Relaxed structures from a DFT study of interstitial Mn in GeSi (F-43m)

They can include metastable forms and reference structures, such as a clean host or a free molecule. Learned potentials proposed many of the starting structures, and made any amorphous part.

A periodic cell (Ge27MnSi27, charge +3), relaxed in r2SCAN:
55
Lattice="-8.3202 0 8.3202 0 8.3202 8.3202 -8.3202 8.3202 0" pbc="T T T"
Ge -0.051 0.073 0.049
Ge -2.791 2.795 0.011
Ge -5.59 5.557 0.051
Ge -2.745 0.075 2.746
Ge -5.558 2.763 2.799
Ge -0.015 2.798 2.782
Ge -8.33 5.544 2.793
Ge -2.796 5.536 2.795
Ge -5.565 8.307 2.795
Si -4.176 4.135 4.179
Si -6.94 6.907 4.181
Si -9.696 9.704 4.193
Ge -11.069 5.56 5.529
Ge -8.325 2.761 5.563
Ge -2.793 2.764 5.559
Ge -5.561 5.532 5.563
Ge -0.045 5.552 5.588
Ge -8.327 8.306 5.556
Ge -2.793 8.304 5.566
Ge -5.564 11.038 5.557
Si -6.945 4.133 6.945
Si -4.176 6.904 6.942
Si -9.716 6.93 6.962
Si -12.479 9.665 6.96
Si -6.962 9.682 6.965
Si -9.72 12.432 6.968
Ge -5.562 2.764 8.325
Ge -8.326 5.538 8.327
Ge -11.096 8.31 8.347
Ge -5.553 8.304 8.326
Ge -8.337 11.07 8.343
Ge -11.108 13.86 8.332
Si -9.723 4.164 9.717
Si -12.481 6.929 9.726
Si -6.96 6.929 9.716
Si -15.247 9.703 9.743
Si -9.715 9.684 9.721
Si -4.194 9.704 9.698
Si -12.473 12.431 9.72
Si -6.964 12.435 9.726
Si -9.717 15.21 9.72
Ge -5.527 5.559 11.07
Ge -8.343 8.306 11.1
Ge -11.096 11.067 11.1
Si -12.436 15.236 12.44
Si -9.725 6.925 12.481
Si -12.475 9.684 12.478
Si -6.958 9.663 12.483
Si -9.716 12.434 12.475
Si -15.245 12.463 12.511
Mn -13.873 13.867 13.887
Ge -13.877 16.629 13.882
Si -9.744 9.704 15.247
Si -12.516 12.469 15.242
Si -15.319 15.231 15.321

A periodic cell (Ge27MnSi27, charge +3, atomic moments summing to 3.8 μB), relaxed in r2SCAN:
55
Lattice="-8.3202 0 8.3202 0 8.3202 8.3202 -8.3202 8.3202 0" pbc="T T T"
Ge -0.062 0.053 0.064
Ge -2.743 2.728 0.059
Ge -5.561 5.541 0.059
Ge -2.732 0.053 2.733
Ge -0.055 2.731 2.745
Ge -5.556 2.773 2.792
Ge -8.326 5.538 2.795
Ge -2.794 5.532 2.797
Ge -5.566 8.297 2.797
Si -4.176 4.142 4.179
Si -6.941 6.903 4.179
Si -9.712 9.691 4.205
Ge -5.558 0.056 5.557
Ge -8.33 2.772 5.567
Ge -2.79 2.772 5.558
Ge -11.058 5.541 5.557
Ge -5.56 5.529 5.562
Ge -0.058 5.542 5.563
Ge -8.325 8.295 5.555
Ge -2.794 8.296 5.568
Ge -5.559 11.022 5.561
Si -6.944 4.143 6.945
Si -4.176 6.902 6.944
Si -9.711 6.935 6.968
Si -12.473 9.702 6.969
Si -6.965 9.673 6.965
Si -9.726 12.447 6.963
Ge -5.565 2.772 8.331
Ge -8.326 5.534 8.326
Ge -2.79 5.538 8.329
Ge -11.1 8.318 8.345
Ge -5.553 8.297 8.324
Ge -8.335 11.079 8.337
Si -9.719 4.173 9.722
Si -12.475 6.933 9.732
Si -6.968 6.938 9.71
Si -15.236 9.69 9.729
Si -9.721 9.7 9.72
Si -4.204 9.69 9.715
Si -12.476 12.446 9.712
Si -6.961 12.448 9.729
Si -9.716 15.207 9.72
Ge -5.556 5.546 11.056
Ge -8.344 8.32 11.099
Ge -11.105 11.079 11.106
Si -12.426 15.288 12.43
Si -9.729 6.934 12.475
Si -12.475 9.672 12.478
Si -6.969 9.703 12.473
Si -15.299 12.404 12.457
Si -9.711 12.445 12.477
Mn -13.88 13.931 13.877
Si -9.726 9.69 15.238
Si -12.453 12.402 15.303
Si -15.326 15.289 15.329

A periodic cell (Ge27MnSi27, charge +1, atomic moments summing to 3.6 μB), relaxed in r2SCAN:
55
Lattice="-8.3202 0 8.3202 0 8.3202 8.3202 -8.3202 8.3202 0" pbc="T T T"
Ge -2.781 2.763 0.022
Ge -0.056 0.043 0.051
Ge -5.568 5.538 0.057
Ge -2.748 0.042 2.742
Ge -0.041 2.749 2.756
Ge -2.789 5.53 2.792
Ge -5.562 8.294 2.79
Si -4.174 4.151 4.176
Si -6.945 6.915 4.175
Si -9.708 9.705 4.192
Ge -5.561 0.004 5.56
Ge -11.052 5.539 5.552
Ge -5.56 5.527 5.561
Ge -0.035 5.54 5.567
Ge -8.33 8.295 5.557
Ge -2.787 8.293 5.565
Ge -5.562 10.995 5.559
Ge -11.108 11.082 5.558
Si -6.944 4.15 6.947
Si -4.174 6.915 6.946
Si -9.711 6.937 6.96
Si -12.482 9.7 6.957
Si -6.962 9.674 6.962
Si -9.721 12.458 6.957
Ge -8.329 5.528 8.332
Ge -11.104 8.308 8.338
Ge -5.556 8.293 8.333
Ge -13.88 11.082 8.332
Ge -8.334 11.071 8.336
Ge -11.107 13.851 8.333
Si -9.727 4.168 9.715
Si -12.482 6.934 9.727
Si -6.957 6.933 9.72
Si -15.246 9.704 9.732
Si -9.721 9.699 9.72
Si -4.192 9.71 9.706
Si -12.482 12.459 9.721
Si -6.957 12.458 9.726
Si -9.718 15.23 9.72
Ge -5.551 5.544 11.087
Ge -8.337 8.31 11.104
Ge -11.105 11.071 11.108
Ge -5.558 11.082 11.111
Ge -8.331 13.851 11.108
Si -9.721 6.933 12.485
Si -12.478 9.673 12.479
Si -6.957 9.701 12.485
Si -15.272 12.41 12.489
Si -9.711 12.456 12.481
Si -12.421 15.291 12.452
Ge -8.33 11.081 13.885
Mn -13.874 13.878 13.885
Si -9.737 9.711 15.25
Si -12.501 12.446 15.249
Si -15.315 15.291 15.333

A periodic cell (Ge27MnSi27, charge -1, atomic moments summing to 2.4 μB), relaxed in r2SCAN:
55
Lattice="-8.3202 0 8.3202 0 8.3202 8.3202 -8.3202 8.3202 0" pbc="T T T"
Ge -0.013 0.016 0.007
Ge -2.772 0.016 2.765
Ge -5.548 8.317 2.776
Ge -8.315 11.102 2.787
Si -4.157 4.165 4.162
Si -6.941 6.932 4.159
Si -9.708 9.719 4.173
Ge -5.548 5.547 5.548
Ge -2.773 8.315 5.546
Ge -5.541 0.04 5.557
Ge -8.327 8.313 5.552
Ge -5.548 11.039 5.55
Ge -11.09 11.098 5.563
Ge -8.332 13.841 5.567
Si -6.935 4.165 6.937
Si -9.719 6.933 6.929
Si -4.156 6.931 6.941
Si -12.473 9.713 6.944
Si -6.942 9.699 6.939
Si -9.697 12.482 6.947
Ge -8.324 5.552 8.325
Ge -11.094 8.314 8.323
Ge -5.552 8.314 8.324
Ge -13.859 11.096 8.325
Ge -8.324 11.076 8.328
Ge -11.088 13.852 8.325
Ge -5.563 13.848 8.351
Si -9.711 4.16 9.707
Si -12.489 6.939 9.705
Si -6.927 6.933 9.718
Si -15.248 9.721 9.712
Si -9.703 9.696 9.713
Si -4.173 9.723 9.703
Si -12.466 12.479 9.713
Si -6.949 12.482 9.708
Si -9.71 15.247 9.709
Ge -11.092 5.553 11.093
Ge -8.316 8.309 11.104
Ge -11.089 11.075 11.093
Ge -5.557 11.097 11.096
Ge -13.848 13.84 11.072
Ge -8.329 13.854 11.095
Si -9.697 6.93 12.495
Si -12.478 9.701 12.478
Si -6.938 9.711 12.48
Si -15.234 12.472 12.493
Si -9.717 12.482 12.475
Si -12.472 15.286 12.472
Ge -8.323 11.096 13.86
Mn -13.868 13.847 13.869
Ge -11.079 13.847 13.858
Si -9.715 9.723 15.245
Si -12.512 12.484 15.237
Si -15.262 15.286 15.27
Ge -11.113 11.108 16.625

A periodic cell (Ge27MnSi27, atomic moments summing to 3 μB), relaxed in r2SCAN:
55
Lattice="-8.3202 0 8.3202 0 8.3202 8.3202 -8.3202 8.3202 0" pbc="T T T"
Ge -0.04 0.06 0.041
Ge -2.758 0.06 2.758
Ge -2.788 5.534 2.789
Ge -5.558 8.298 2.787
Ge -8.319 11.109 2.797
Si -4.174 4.148 4.175
Si -6.947 6.92 4.174
Si -9.698 9.726 4.195
Ge -5.559 5.53 5.561
Ge -8.333 8.299 5.561
Ge -2.786 8.299 5.56
Ge -5.558 11.009 5.562
Ge -11.113 11.079 5.572
Ge -8.361 13.844 5.587
Si -6.944 4.149 6.947
Si -9.722 6.922 6.944
Si -12.497 9.674 6.942
Si -4.171 6.92 6.95
Si -6.958 9.685 6.959
Si -9.721 12.462 6.967
Ge -8.331 5.534 8.332
Ge -11.107 8.295 8.332
Ge -5.562 8.298 8.335
Ge -13.866 11.08 8.326
Ge -8.339 11.062 8.34
Ge -2.803 11.108 8.318
Ge -11.098 13.855 8.341
Ge -5.588 13.848 8.363
Si -9.721 4.156 9.718
Si -12.495 6.922 9.716
Si -6.943 6.92 9.726
Si -15.244 9.725 9.74
Si -9.719 9.681 9.722
Si -4.194 9.725 9.7
Si -12.47 12.461 9.72
Si -6.968 12.463 9.723
Si -9.718 15.255 9.721
Ge -8.331 8.294 11.11
Ge -11.099 11.062 11.103
Ge -5.572 11.079 11.114
Ge -13.848 13.845 11.081
Ge -8.339 13.855 11.103
Si -12.422 15.258 12.428
Si -9.715 6.922 12.497
Si -12.481 9.684 12.483
Si -6.941 9.674 12.5
Si -15.239 12.471 12.523
Si -9.719 12.463 12.476
Ge -8.325 11.08 13.869
Ge -11.079 13.847 13.857
Mn -13.878 13.869 13.884
Ge -13.878 16.578 13.881
Si -9.739 9.726 15.246
Si -12.524 12.477 15.237
Si -15.337 15.258 15.333

A periodic cell (Ge27MnSi27, atomic moments summing to 4 μB), relaxed in r2SCAN:
55
Lattice="-8.3202 0 8.3202 0 8.3202 8.3202 -8.3202 8.3202 0" pbc="T T T"
Ge -0.067 0.035 0.06
Ge -5.578 5.536 0.057
Ge -2.733 0.034 2.733
Ge -0.035 2.752 2.764
Ge -2.787 5.534 2.789
Ge -5.563 8.299 2.787
Si -4.173 4.146 4.174
Si -6.945 6.918 4.174
Si -9.707 9.705 4.182
Ge -11.052 5.539 5.542
Ge -5.56 5.523 5.561
Ge -0.033 5.54 5.574
Ge -8.331 8.301 5.557
Ge -2.785 8.299 5.567
Ge -5.563 10.994 5.559
Ge -11.105 11.074 5.557
Si -6.946 4.145 6.948
Si -9.71 6.935 6.949
Si -4.173 6.916 6.949
Si -12.494 9.697 6.945
Si -6.957 9.677 6.958
Si -9.726 12.464 6.954
Ge -8.331 5.533 8.335
Ge -11.108 8.305 8.332
Ge -5.555 8.298 8.337
Ge -13.883 11.072 8.335
Ge -8.335 11.075 8.338
Ge -2.789 11.09 8.334
Ge -11.103 13.851 8.338
Si -9.727 4.169 9.715
Si -12.493 6.931 9.725
Si -6.946 6.931 9.721
Si -15.257 9.703 9.731
Si -9.721 9.697 9.721
Si -4.182 9.71 9.707
Si -12.487 12.463 9.716
Si -6.953 12.461 9.732
Si -9.716 15.245 9.72
Ge -8.333 8.306 11.111
Ge -11.102 11.076 11.107
Ge -5.556 11.071 11.11
Ge -13.867 13.861 11.09
Ge -8.333 13.851 11.104
Si -9.723 6.932 12.496
Si -12.483 9.676 12.483
Si -6.945 9.697 12.496
Si -15.27 12.421 12.491
Si -9.704 12.463 12.484
Si -12.427 15.294 12.451
Ge -8.332 11.072 13.885
Mn -13.877 13.88 13.884
Ge -13.88 16.617 13.878
Si -12.504 12.457 15.247
Si -9.736 9.713 15.259
Si -15.31 15.296 15.329

A periodic cell (Ge27MnSi27, charge +2, atomic moments summing to 4.4 μB), relaxed in r2SCAN:
55
Lattice="-8.3202 0 8.3202 0 8.3202 8.3202 -8.3202 8.3202 0" pbc="T T T"
Ge -0.057 0.036 0.059
Ge -2.737 2.714 0.063
Ge -5.555 5.535 0.06
Ge -2.738 0.039 2.738
Ge -0.058 2.716 2.739
Ge -5.555 2.767 2.792
Ge -8.327 5.533 2.794
Ge -2.794 5.526 2.796
Ge -5.565 8.293 2.798
Si -4.175 4.15 4.179
Si -6.941 6.911 4.18
Si -9.715 9.696 4.203
Ge -5.559 0.048 5.558
Ge -8.33 2.765 5.567
Ge -11.057 5.535 5.564
Ge -5.56 5.524 5.562
Ge -0.058 5.535 5.555
Ge -8.325 8.293 5.555
Ge -2.795 8.294 5.567
Ge -5.56 11.024 5.561
Ge -11.111 11.085 5.558
Si -6.943 4.151 6.946
Si -4.176 6.911 6.943
Si -9.708 6.944 6.969
Si -12.473 9.71 6.97
Si -6.963 9.682 6.964
Si -9.726 12.456 6.961
Ge -5.565 2.765 8.331
Ge -8.327 5.526 8.328
Ge -11.099 8.314 8.345
Ge -5.553 8.293 8.324
Ge -8.335 11.077 8.336
Ge -11.111 13.853 8.329
Si -9.72 4.179 9.723
Si -12.473 6.943 9.734
Si -6.968 6.946 9.707
Si -15.237 9.693 9.725
Si -9.72 9.709 9.721
Si -4.202 9.696 9.717
Si -12.478 12.454 9.713
Si -6.96 12.456 9.728
Si -9.718 15.214 9.72
Ge -5.564 5.537 11.056
Ge -8.343 8.315 11.099
Ge -11.105 11.077 11.106
Si -15.308 12.409 12.448
Si -12.435 15.293 12.438
Si -9.731 6.944 12.474
Si -12.476 9.683 12.478
Si -6.969 9.712 12.472
Si -9.711 12.454 12.479
Mn -13.878 13.906 13.878
Si -9.723 9.694 15.239
Si -12.445 12.409 15.313
Si -15.318 15.293 15.321

A periodic cell (Ge27MnSi27, charge +2, atomic moments summing to 4.4 μB), relaxed in r2SCAN:
55
Lattice="-8.3202 0 8.3202 0 8.3202 8.3202 -8.3202 8.3202 0" pbc="T T T"
Ge -8.305 5.562 2.807
Mn -4.143 1.361 4.173
Si -4.15 4.22 4.16
Si -6.912 6.961 4.16
Si -9.655 9.719 4.164
Ge -8.312 2.798 5.567
Ge -11.062 5.543 5.571
Ge -5.548 5.57 5.564
Ge -8.299 8.314 5.568
Ge -11.023 11.179 5.607
Si -6.921 4.18 6.939
Si -9.684 6.938 6.946
Si -4.143 6.964 6.924
Si -6.913 9.729 6.926
Si -12.465 9.717 6.977
Si -9.642 12.547 6.99
Ge -8.306 0.04 8.325
Ge -11.064 2.799 8.316
Ge -5.547 2.799 8.329
Ge -8.305 5.547 8.325
Ge -13.825 5.56 8.325
Ge -2.793 5.563 8.319
Ge -11.06 8.311 8.333
Ge -5.552 8.316 8.31
Ge -8.311 11.071 8.322
Si -9.691 4.18 9.708
Si -6.926 6.941 9.7
Si -12.474 6.961 9.72
Si -15.232 9.72 9.718
Si -9.703 9.726 9.72
Si -4.149 9.72 9.666
Si -12.462 12.488 9.714
Si -6.977 12.546 9.655
Si -9.646 15.217 9.662
Ge -5.594 11.173 11.034
Ge -11.022 16.588 11.03
Ge -8.302 2.798 11.082
Ge -5.555 5.543 11.076
Ge -11.066 5.571 11.082
Ge -13.85 8.341 11.103
Ge -8.314 8.312 11.077
Ge -11.081 11.107 11.101
Si -9.705 6.965 12.487
Si -12.468 9.733 12.481
Si -6.96 9.72 12.481
Si -15.239 12.488 12.487
Si -9.696 12.489 12.481
Si -12.468 15.211 12.483
Ge -8.313 5.562 13.838
Ge -11.087 8.346 13.864
Ge -13.852 11.106 13.866
Ge -13.922 16.585 13.932
Si -9.699 9.719 15.251
Si -12.472 12.486 15.253
Si -15.292 15.215 15.307

A periodic cell (Ge64MnSi64, charge -1, atomic moments summing to 2.5 μB), relaxed in r2SCAN:
129
Lattice="-11.0936 0 11.0936 0 11.0936 11.0936 -11.0936 11.0936 0" pbc="T T T"
Ge -0.006 0.003 0.001
Ge -8.325 8.308 0.032
Ge -13.867 11.091 2.774
Si -4.159 4.163 4.159
Si -6.937 6.936 4.153
Si -9.71 9.707 4.15
Si -12.479 12.486 4.16
Ge -5.545 0.003 5.542
Ge -5.548 5.549 5.548
Ge -8.322 8.322 5.545
Ge -11.091 11.092 5.548
Ge -13.863 13.871 5.555
Si -6.934 4.159 6.935
Si -9.711 6.934 6.93
Si -4.153 6.935 6.936
Si -12.489 9.708 6.93
Si -6.934 9.711 6.934
Si -15.256 12.484 6.937
Si -9.708 12.491 6.933
Si -12.476 15.262 6.943
Ge -8.317 0.035 8.323
Ge -8.32 5.55 8.321
Ge -16.615 8.306 8.315
Ge -11.096 8.322 8.319
Ge -5.544 8.321 8.322
Ge -13.869 11.095 8.325
Ge -8.32 11.099 8.32
Ge -16.636 13.87 8.328
Ge -11.095 13.867 8.33
Ge -13.86 16.643 8.332
Ge -8.319 16.593 8.32
Ge -11.114 19.399 8.33
Si -9.705 4.159 9.707
Si -12.488 6.936 9.704
Si -6.928 6.934 9.711
Si -15.263 9.712 9.7
Si -9.707 9.711 9.707
Si -4.152 9.707 9.71
Si -18.023 12.485 9.709
Si -12.484 12.483 9.706
Si -6.933 12.49 9.707
Si -15.25 15.26 9.709
Si -9.713 15.258 9.711
Si -12.47 18.028 9.716
Ge -11.093 5.549 11.093
Ge -13.871 8.329 11.089
Ge -8.318 8.321 11.095
Ge -16.644 11.092 11.091
Ge -11.096 11.096 11.094
Ge -5.549 11.092 11.093
Ge -19.405 13.869 11.097
Ge -13.869 13.866 11.097
Ge -8.33 13.868 11.094
Ge -16.632 16.64 11.1
Ge -11.099 16.631 11.1
Ge -13.863 19.403 11.096
Si -12.482 4.163 12.481
Si -15.258 6.943 12.476
Si -9.703 6.935 12.487
Si -18.031 9.713 12.475
Si -12.481 9.711 12.479
Si -6.93 9.706 12.489
Si -20.797 12.484 12.477
Si -15.258 12.476 12.475
Si -9.707 12.483 12.482
Si -4.161 12.486 12.48
Si -18.024 15.26 12.482
Si -12.482 15.254 12.483
Si -6.944 15.265 12.473
Si -15.248 18.033 12.483
Si -9.718 18.028 12.474
Si -12.48 20.796 12.479
Ge -13.869 5.556 13.865
Ge -16.643 8.328 13.865
Ge -11.091 8.327 13.868
Ge -19.408 11.095 13.865
Ge -13.867 11.094 13.867
Ge -8.325 11.095 13.868
Ge -22.178 13.872 13.87
Ge -16.638 13.865 13.864
Ge -11.095 13.865 13.87
Ge -5.556 13.874 13.861
Ge -19.401 16.642 13.873
Ge -13.867 16.637 13.867
Ge -8.332 16.643 13.862
Ge -16.636 19.402 13.87
Ge -11.097 19.403 13.864
Si -12.485 18.034 15.25
Si -12.479 6.943 15.255
Si -15.253 9.711 15.255
Si -9.701 9.709 15.259
Si -18.028 12.483 15.251
Si -12.475 12.476 15.258
Si -6.938 12.487 15.253
Si -20.792 15.263 15.259
Si -15.251 15.253 15.252
Si -9.71 15.26 15.252
Si -18.016 18.027 15.261
Si -15.255 20.796 15.254
Ge -11.091 5.554 16.645
Ge -13.863 8.328 16.645
Ge -8.312 8.304 16.612
Ge -16.639 11.096 16.639
Ge -11.087 11.091 16.643
Ge -19.405 13.867 16.639
Ge -13.864 13.865 16.638
Ge -8.327 13.87 16.638
Ge -16.634 16.631 16.635
Ge -11.101 16.64 16.634
Ge -13.87 19.404 16.637
Si -12.469 9.71 18.033
Si -15.25 12.482 18.027
Si -9.709 12.485 18.027
Si -18.023 15.256 18.021
Si -12.483 15.26 18.025
Si -20.79 18.02 18.032
Si -15.262 18.029 18.016
Si -18.017 20.818 18.017
Ge -13.864 11.093 19.409
Ge -16.64 13.867 19.404
Ge -11.097 13.871 19.407
Ge -13.874 16.644 19.402
Mn -19.413 19.391 19.415
Si -12.482 12.487 20.796
Si -15.26 15.264 20.789
Si -18.043 18.027 20.791
Si -20.806 20.82 20.815
Ge -13.873 13.874 22.18
Ge -16.647 16.65 22.179

A periodic cell (Ge64MnSi64, charge +1, atomic moments summing to 3.7 μB), relaxed in r2SCAN:
129
Lattice="-11.0936 0 11.0936 0 11.0936 11.0936 -11.0936 11.0936 0" pbc="T T T"
Ge -0.047 0.049 0.042
Ge -2.781 2.78 0.003
Ge -5.533 5.536 0.011
Ge -8.33 8.326 0.061
Ge -2.773 0.001 2.773
Ge -5.545 2.782 2.764
Ge -0.003 2.776 2.776
Ge -8.319 5.542 2.783
Ge -2.779 5.546 2.768
Ge -11.094 8.317 2.78
Ge -5.544 8.319 2.782
Ge -8.32 11.091 2.78
Si -4.16 4.16 4.159
Si -6.934 6.934 4.163
Si -9.706 9.703 4.163
Si -12.477 12.477 4.161
Ge -5.504 0.049 5.499
Ge -8.318 2.777 5.55
Ge -2.77 2.775 5.543
Ge -11.09 5.545 5.548
Ge -5.546 5.546 5.545
Ge -0.038 5.517 5.508
Ge -13.857 8.317 5.545
Ge -8.32 8.319 5.55
Ge -11.093 11.092 5.548
Ge -5.545 11.09 5.547
Ge -8.319 13.853 5.543
Ge -2.778 8.318 5.551
Si -6.933 4.163 6.935
Si -9.706 6.932 6.933
Si -4.164 6.931 6.936
Si -12.476 9.703 6.934
Si -6.932 9.705 6.932
Si -15.241 12.491 6.945
Si -9.704 12.473 6.935
Si -12.484 15.245 6.946
Ge -8.323 0.011 8.318
Ge -11.09 2.777 8.322
Ge -5.549 2.776 8.321
Ge -13.857 5.541 8.321
Ge -8.32 5.549 8.32
Ge -2.777 5.547 8.321
Ge -16.578 8.326 8.31
Ge -11.09 8.319 8.32
Ge -5.549 8.319 8.321
Ge -0.016 8.325 8.324
Ge -13.86 11.091 8.32
Ge -8.319 11.086 8.32
Ge -2.776 11.089 8.323
Ge -11.096 13.853 8.321
Ge -5.541 13.853 8.321
Ge -8.325 16.552 8.317
Si -9.705 4.163 9.707
Si -12.477 6.934 9.705
Si -6.932 6.931 9.708
Si -15.24 9.718 9.722
Si -9.707 9.705 9.708
Si -4.163 9.703 9.708
Si -18.02 12.478 9.715
Si -12.481 12.475 9.711
Si -6.934 12.473 9.705
Si -9.724 15.227 9.727
Si -15.253 15.251 9.71
Si -12.48 18.015 9.717
Ge -8.32 2.776 11.092
Ge -11.095 5.546 11.094
Ge -5.546 5.545 11.093
Ge -13.857 8.319 11.097
Ge -8.319 8.319 11.091
Ge -2.777 8.318 11.094
Ge -16.634 11.098 11.099
Ge -11.092 11.091 11.095
Ge -5.546 11.093 11.094
Ge -13.867 13.866 11.093
Ge -8.318 13.852 11.1
Ge -11.098 16.63 11.1
Si -12.48 4.161 12.48
Si -15.253 6.944 12.48
Si -9.703 6.931 12.476
Si -18.011 9.719 12.491
Si -12.476 9.709 12.484
Si -6.931 9.702 12.477
Si -20.788 12.49 12.492
Si -15.249 12.482 12.483
Si -9.71 12.473 12.486
Si -4.16 12.479 12.479
Si -12.483 15.247 12.484
Si -18.023 15.252 12.48
Si -6.944 15.254 12.478
Si -15.252 18.02 12.481
Si -9.721 18.007 12.494
Si -12.488 20.787 12.49
Ge -8.319 5.547 13.863
Ge -11.088 8.318 13.862
Ge -5.546 8.318 13.863
Ge -13.866 11.094 13.868
Ge -8.317 11.088 13.863
Ge -16.64 13.866 13.867
Ge -11.093 13.864 13.868
Ge -13.866 16.638 13.867
Si -12.492 6.947 15.24
Si -6.944 12.496 15.236
Si -20.787 15.245 15.248
Si -15.243 20.787 15.245
Si -15.249 9.709 15.255
Si -9.713 9.714 15.253
Si -18.021 12.475 15.251
Si -12.481 12.48 15.252
Si -15.249 15.247 15.25
Si -9.71 15.248 15.256
Si -18.016 18.015 15.253
Si -12.477 18.019 15.254
Ge -8.317 8.323 16.625
Ge -11.095 11.096 16.638
Ge -13.864 13.865 16.641
Ge -16.634 16.63 16.636
Si -12.481 9.713 18.019
Si -15.248 12.474 18.023
Si -9.714 12.481 18.018
Si -18.008 15.227 18.009
Si -12.476 15.249 18.023
Si -20.822 17.95 18.005
Si -15.237 18.008 18.011
Si -17.95 20.841 17.985
Mn -19.407 19.413 19.419
Si -12.496 12.496 20.789
Si -15.253 15.252 20.79
Si -18.022 18 20.804
Si -20.842 20.842 20.878

A periodic cell (Ge64MnSi64, charge -1, atomic moments summing to 2.4 μB), relaxed in r2SCAN:
129
Lattice="-11.0936 0 11.0936 0 11.0936 11.0936 -11.0936 11.0936 0" pbc="T T T"
Ge -8.321 8.326 0.034
Si -4.16 4.161 4.16
Si -6.934 6.936 4.157
Si -9.707 9.708 4.155
Si -12.481 12.482 4.159
Ge -5.549 -0.001 5.548
Ge -5.549 5.548 5.548
Ge -8.321 8.324 5.546
Ge -11.093 11.097 5.546
Ge -13.866 13.87 5.551
Si -6.935 4.156 6.934
Si -9.707 6.935 6.932
Si -4.157 6.934 6.933
Si -12.484 9.709 6.932
Si -6.932 9.709 6.933
Si -15.254 12.48 6.937
Si -9.707 12.486 6.934
Si -12.477 15.256 6.939
Ge -8.321 0.034 8.321
Ge -8.321 5.549 8.32
Ge -16.605 8.327 8.321
Ge -11.095 8.323 8.319
Ge -5.545 8.323 8.321
Ge -0.033 8.326 8.321
Ge -13.868 11.096 8.326
Ge -8.321 11.096 8.32
Ge -16.639 13.868 8.325
Ge -11.095 13.868 8.328
Ge -13.866 16.642 8.325
Ge -8.322 16.604 8.321
Si -9.705 4.156 9.706
Si -12.482 6.935 9.706
Si -6.932 6.934 9.707
Si -15.255 9.712 9.711
Si -9.708 9.709 9.707
Si -4.156 9.709 9.708
Si -18.025 12.481 9.709
Si -12.482 12.481 9.708
Si -6.934 12.485 9.706
Si -15.254 15.255 9.706
Si -9.71 15.255 9.71
Si -12.477 18.025 9.708
Ge -11.093 0 11.092
Ge -11.092 5.548 11.092
Ge -5.545 5.548 11.095
Ge -16.642 5.552 11.091
Ge -13.867 8.328 11.094
Ge -8.32 8.323 11.094
Ge -16.641 11.097 11.094
Ge -11.096 11.097 11.095
Ge -5.548 11.097 11.094
Ge -19.409 13.867 11.096
Ge -13.868 13.87 11.096
Ge -8.328 13.867 11.095
Ge -11.093 16.642 11.094
Ge -13.866 19.41 11.093
Si -12.479 4.16 12.48
Si -15.255 6.941 12.479
Si -9.706 6.935 12.483
Si -18.024 9.712 12.479
Si -12.48 9.708 12.48
Si -6.933 9.708 12.484
Si -20.797 12.479 12.48
Si -15.255 12.479 12.479
Si -9.708 12.48 12.481
Si -4.159 12.482 12.481
Si -18.027 15.256 12.479
Si -12.477 15.256 12.478
Si -6.94 15.257 12.476
Si -15.253 18.028 12.48
Si -9.708 18.025 12.479
Si -12.479 20.796 12.479
Ge -13.867 5.552 13.867
Ge -16.641 8.329 13.867
Ge -11.094 8.328 13.867
Ge -19.409 11.097 13.867
Ge -13.867 11.097 13.867
Ge -8.326 11.096 13.868
Ge -22.182 13.87 13.868
Ge -16.639 13.87 13.866
Ge -11.095 13.869 13.868
Ge -5.551 13.871 13.865
Ge -19.409 16.641 13.867
Ge -13.867 16.64 13.866
Ge -8.325 16.641 13.867
Ge -16.64 19.41 13.868
Ge -11.094 19.41 13.866
Ge -13.867 22.184 13.867
Si -12.479 6.941 15.254
Si -15.253 9.708 15.253
Si -9.71 9.711 15.254
Si -18.024 12.48 15.252
Si -12.478 12.479 15.256
Si -6.937 12.48 15.253
Si -20.795 15.256 15.256
Si -15.256 15.257 15.256
Si -9.706 15.255 15.254
Si -18.026 18.025 15.255
Si -12.48 18.027 15.253
Si -15.254 20.796 15.254
Ge -11.092 5.552 16.642
Ge -13.867 8.328 16.641
Ge -8.322 8.326 16.605
Ge -16.638 11.097 16.639
Ge -11.092 11.097 16.641
Ge -19.407 13.867 16.639
Ge -13.867 13.87 16.639
Ge -8.325 13.867 16.638
Ge -16.641 16.643 16.641
Ge -11.095 16.641 16.639
Ge -13.867 19.41 16.64
Si -12.477 9.711 18.023
Si -15.251 12.48 18.026
Si -9.709 12.481 18.025
Si -18.025 15.255 18.024
Si -12.479 15.255 18.027
Si -20.803 18.024 18.024
Si -15.255 18.026 18.025
Si -18.024 20.804 18.024
Ge -13.865 11.095 19.408
Ge -16.639 13.867 19.406
Ge -11.095 13.868 19.409
Ge -13.867 16.642 19.409
Mn -19.413 19.4 19.414
Si -12.48 12.48 20.796
Si -15.255 15.255 20.794
Si -18.024 18.026 20.803
Si -20.803 20.804 20.804
Ge -13.868 13.87 22.183
